Monoclinic BPN2O from first principles

BPN2O was derived from BVN2O (Cc; itself made from Ge2N2O by substitution) by replacing V by Ta, then replacing Ta by P.

Method
The geometry is from PBEsol (VASP, 520 eV cutoff) under symmetry constraints. Single-point runs followed with G0W0@PBE (VASP). Values from the machine-learned potential SevenNet-0 follow a separate relaxation.

Computing times, on virtual CPUs of a shared server
Method | k-points | One run
PBEsol (VASP) | 5×5×5 | not given
TPSS (VASP) | 5×5×5 | not given
HSE06@PBE (GPAW) | 3×3×3 | 76 s on 2 CPUs
G0W0@PBE (VASP) | 3×3×2 | not given
SevenNet-0 | n/a | under 1 s on 1 CPU
One run is the wall time to compute the 10-atom cell from scratch, at fixed geometry with those k-points, plus any analysis of its bands, orbitals and charges, which differs between methods.

The G0W0@PBE k-mesh misses a band edge, which was reached by a step of 0.18 eV along the PBEsol bands. The formation energy's elemental references include orthorhombic P. In PBEsol, the conduction edge lies off the points of symmetry and was only roughly located, which at times puts the electron mass 10% or more off.

Structure
The crystal is monoclinic (Cc). Its primitive cell in fractional coordinates:
a, b, c = 4.808, 4.808, 4.451 Å; α, β, γ = 90.73°, 90.73°, 62.99°
B 0.9696 0.6816 0.6177
B 0.6816 0.9696 0.1177
N 0.6745 0.911 0.7791
N 0.3474 0.0772 0.2644
N 0.911 0.6745 0.2791
N 0.0772 0.3474 0.7644
O 0.233 0.7575 0.6866
O 0.7575 0.233 0.1866
P 0.0091 0.339 0.1241
P 0.339 0.0091 0.6241

Properties
Property | Method and value
Band gap (eV) | PBEsol gives 5.45, G0W0@PBE gives 7.71
Formation energy (eV/atom) | PBEsol gives −1.338, SevenNet-0 gives −1.218
Volume per atom (Å³) | PBEsol gives 9.17, SevenNet-0 gives 9.33
Mean static permittivity | PBEsol gives 7.0
Bulk modulus (GPa) | PBEsol gives 148, SevenNet-0 gives 129
Harmonic-mean electron mass (m_e) | PBEsol gives 0.979

In PBEsol the gap is nearly direct; the valence edge is mainly N p.

Stability
At 0 K, PBEsol finds no imaginary vibration at the zone centre.